Relaxed structures: Mo4STe7

Shear strain was applied to Mo4STe7 between [1-100] and [11-20]. The strain is the decrease of the right angle between them, in hundredths of a radian. Only the atoms relaxed in the strained cells.

Mo4STe7 (P3m1), relaxed in rev-vdW-DF2 (VASP):
{"group": "P3m1", "cell": {"a": 3.486, "c": 27.7}, "sites": [["Mo", "1b", "1/3", "2/3", 0.1321], ["Mo", "1b", "1/3", "2/3", 0.6214], ["Mo", "1c", "2/3", "1/3", 0.3645], ["Mo", "1c", "2/3", "1/3", 0.8768], ["S", "1b", "1/3", "2/3", 0.3126], ["Te", "1b", "1/3", "2/3", 0.4316], ["Te", "1b", "1/3", "2/3", 0.8107], ["Te", "1b", "1/3", "2/3", 0.9431], ["Te", "1c", "2/3", "1/3", 0.0659], ["Te", "1c", "2/3", "1/3", 0.1983], ["Te", "1c", "2/3", "1/3", 0.5553], ["Te", "1c", "2/3", "1/3", 0.6877]]}

Mo4STe7 (P3m1), +0.75% shear strain between [1-100] and [11-20], relaxed in rev-vdW-DF2 (VASP):
12
Lattice="3.024 1.7535 0 -3.011 1.7308 0 0 0 27.7103" pbc="T T T"
Te 1.011 1.75 1.827
Mo -1 1.739 3.659
Te 1.011 1.75 5.496
S -1 1.732 8.665
Mo 1.012 1.743 10.102
Te -1 1.732 11.962
Te 1.014 1.751 15.386
Mo -0.998 1.739 17.218
Te 1.014 1.751 19.056
Te -0.999 1.736 22.463
Mo 1.013 1.747 24.295
Te -0.999 1.736 26.133

Mo4STe7 (P3m1), +1.5% shear strain between [1-100] and [11-20], relaxed in rev-vdW-DF2 (VASP):
12
Lattice="3.0306 1.7648 0 -3.0044 1.7195 0 0 0 27.7103" pbc="T T T"
Te 1.02 1.755 1.827
Mo -0.991 1.733 3.659
Te 1.02 1.755 5.495
S -0.993 1.727 8.665
Mo 1.018 1.748 10.102
Te -0.993 1.727 11.961
Te 1.018 1.759 15.387
Mo -0.994 1.737 17.219
Te 1.018 1.759 19.056
Te -0.993 1.728 22.463
Mo 1.019 1.75 24.295
Te -0.993 1.728 26.132

Mo4STe7 (P3m1), +2.25% shear strain between [1-100] and [11-20], relaxed in rev-vdW-DF2 (VASP):
12
Lattice="3.0371 1.7761 0 -2.9979 1.7082 0 0 0 27.7103" pbc="T T T"
Te 1.023 1.763 1.826
Mo -0.988 1.729 3.658
Te 1.024 1.763 5.494
S -0.987 1.719 8.665
Mo 1.025 1.75 10.102
Te -0.987 1.718 11.962
Te 1.027 1.768 15.387
Mo -0.985 1.734 17.219
Te 1.027 1.768 19.056
Te -0.985 1.72 22.464
Mo 1.026 1.754 24.296
Te -0.985 1.72 26.133
